Relaxed structures: Sn2GeSi5

In Sn2GeSi5, one Si atom in 30 (site 8 of 10) was replaced by P or As. All runs used one cell of 48 atoms, in which the atoms and the lattice relaxed.

P substituting for Si (site 8 of 10) in Sn2GeSi5 (Cm), 1 in 30, relaxed in PBEsol:
48
Lattice="-6.1027 3.5244 0.0013 -6.1019 -3.5231 0.0027 2.0253 1.1691 26.4552" pbc="T T T"
Si -10.171 1.162 1.616
Si -6.093 1.18 1.615
Si -2.046 1.18 1.613
Sn -8.131 0.004 2.573
Sn -4.069 -0.008 2.571
Sn -0.008 0.003 2.57
Si -8.135 0.001 5.171
Si -4.07 -0.004 5.169
Si -0.005 0 5.167
Si -4.071 2.348 5.846
Si -6.104 -1.175 5.855
Si -2.036 -1.175 5.854
Ge -6.104 -1.176 8.265
Ge -2.036 -1.175 8.264
Ge -4.072 2.348 8.258
Si -10.172 1.173 8.992
Si -6.106 1.173 8.991
Si -2.037 1.175 8.99
Si -10.173 1.172 11.329
Si -6.107 1.173 11.327
Si -2.039 1.175 11.326
Sn -8.139 -0.001 12.288
Sn -4.072 -0.002 12.278
Sn -0.004 -0.002 12.277
Si -8.141 -0.001 14.884
Si -4.073 -0.002 14.869
Si -0.005 -0.002 14.868
Ge -6.103 -1.179 15.601
Ge -2.039 -1.172 15.599
Ge -4.078 2.345 15.598
Sn -6.1 -1.182 18.249
Sn -2.04 -1.169 18.248
Sn -4.082 2.342 18.247
Si -10.164 1.164 19.208
Si -6.121 1.165 19.207
Si -2.041 1.186 19.205
Si -4.087 -2.347 21.539
Si -6.096 1.179 21.539
Si -2.042 1.157 21.538
P -8.146 -0.005 22.199
Si -4.075 -0.004 22.222
Si -0.007 -0.004 22.221
Sn -8.145 -0.005 24.799
Sn -4.076 -0.005 24.797
Sn -0.008 -0.005 24.796
Si -6.104 -1.183 25.741
Si -2.042 -1.172 25.739
Si -4.084 2.34 25.74

As substituting for Si (site 8 of 10) in Sn2GeSi5 (Cm), 1 in 30, relaxed in PBEsol:
48
Lattice="-6.1151 3.5311 0.0011 -6.1147 -3.5304 0.0022 2.0314 1.1726 26.4925" pbc="T T T"
Si -10.192 1.174 1.639
Si -6.113 1.178 1.638
Si -2.042 1.178 1.637
Sn -8.152 0.001 2.592
Sn -4.077 -0.002 2.591
Sn -0.002 0 2.59
Si -8.154 0 5.19
Si -4.078 -0.001 5.189
Si -0.002 0 5.188
Si -6.116 -1.177 5.869
Si -2.04 -1.178 5.868
Si -4.078 2.353 5.866
Ge -6.117 -1.178 8.279
Ge -2.04 -1.178 8.278
Ge -4.079 2.353 8.277
Si -4.078 -2.355 9.004
Si -6.117 1.176 9.004
Si -2.041 1.176 9.003
Si -4.079 -2.356 11.341
Si -6.118 1.175 11.341
Si -2.042 1.175 11.34
Sn -8.156 -0.001 12.29
Sn -4.08 -0.002 12.29
Sn -0.003 -0.002 12.288
Si -8.157 -0.002 14.885
Si -4.08 -0.002 14.883
Si -0.004 -0.002 14.882
Ge -6.119 -1.179 15.604
Ge -2.042 -1.179 15.602
Ge -4.081 2.352 15.602
Sn -6.118 -1.181 18.252
Sn -2.043 -1.178 18.251
Sn -4.083 2.35 18.251
Si -10.195 1.173 19.208
Si -6.122 1.173 19.207
Si -2.044 1.176 19.206
Si -4.159 -2.313 21.538
Si -2.044 1.085 21.536
Si -6.045 1.218 21.537
As -8.16 -0.004 22.234
Si -4.082 -0.003 22.253
Si -0.005 -0.003 22.252
Sn -4.083 -0.004 24.838
Sn -0.006 -0.004 24.837
Sn -8.16 -0.004 24.912
Si -6.104 -1.191 25.8
Si -2.044 -1.161 25.799
Si -4.101 2.34 25.799
